Magnetic moments of Mn4PbO8 (C2/m)

The starting structure is that of Ga4GeO8 (C2/m), with Ga replaced by Mn, and Ge replaced by Pb.

Method
VASP relaxed the atoms and the lattice in PBE+U, with PBE PAW potentials (O, Mn_pv, Pb_d), a 520 eV cutoff, Gaussian smearing of 0.05 eV, U = 3.9 eV on Mn d and 7×7×7 k-points along the computed cell's own vectors. r2SCAN was run once at that geometry, with no U, from the same starting spins. The spins are collinear and spin–orbit coupling is left out, so no moment has an orbital part. An atom's moment is the part within a sphere round it, so the atoms' moments needn't add up to the cell's. In a test, such moments on V to Ni lay typically 0.2 to 0.4 μB from measured ordered moments. In a test, a search of spin orders like the one below ended with antiparallel spins for three in four known antiferromagnets, and with parallel ones for seven in eight ferromagnets.

Computing times, on virtual CPUs of a shared server
Method | k-points | Work | Runs | Total CPU time
PBE+U (VASP) | 7×7×7 | 1 cell of 13 atoms, relaxed | 7 | 9.9 h
r2SCAN (VASP) | 7×7×7 | 1 cell of 13 atoms, fixed geometry | 1 | 66 min
A total includes any relaxation, mostly from another method's geometry, and further runs for band edges, spin states, other properties or references, whose cells and meshes can differ.

In a metal, r2SCAN tends to overstate moments. The PBE+U formation energy is against the pure elements, each relaxed by the same method but with no U on Mn. It includes the fitted corrections of Wang et al. (2021) that the Materials Project uses: −0.687 eV for each O and −1.668 eV for each Mn. In a test on known compounds, such values lay typically 0.05 eV per atom from measured enthalpies, and over 0.18 in one case of ten. It doesn't show whether the crystal is stable against other compounds.

Structure
The crystal is monoclinic, C2/m (No. 12), with a = 12.535 Å, b = 3.211 Å, c = 10.203 Å, β = 123.8°. These and the sites are of the conventional cell, and the computed one has 13 atoms.

Element | Site | Position | Spin moment in PBE+U (μB) | Spin moment in r2SCAN (μB)
O | 4i | 0.1150, 0, 0.6741 | −0.11 | −0.01
O | 4i | 0.4282, 0, 0.0760 | 0.00 | 0.05
O | 4i | 0.3502, 0, 0.5390 | −0.14 | −0.04
O | 4i | 0.1739, 0, 0.2478 | −0.11 | −0.02
Mn | 4i | 0.4520, 0, 0.2878 | 4.34 | 4.17
Mn | 4i | 0.2386, 0, 0.6211 | 3.70 | 3.48
Pb | 2a | 0, 0, 0 | 0.05 | 0.06

Results
Property | Method and value
Net spin moment of the 13-atom cell | PBE+U gives 16.00 μB, r2SCAN gives 16.00 μB
Formation energy | PBE+U gives −1.724 eV/atom
Volume | PBE+U gives 13.13 Å³ per atom

In PBE+U the state given has parallel spins, and no gap or one of under 0.1 eV. Its spins started with sizes of 5 μB on Mn. The crystal was first relaxed from a start with parallel spins, and two other patterns of signs were then tried at that geometry. The first state is the one given. The nearest other had antiparallel spins that cancel, and lay 71 meV per atom of Mn above it. An order that wasn't tried may lie lower. The relaxation kept the symmetry of the atoms and their starting spins. Any distortions of under 0.02 Å were then averaged out.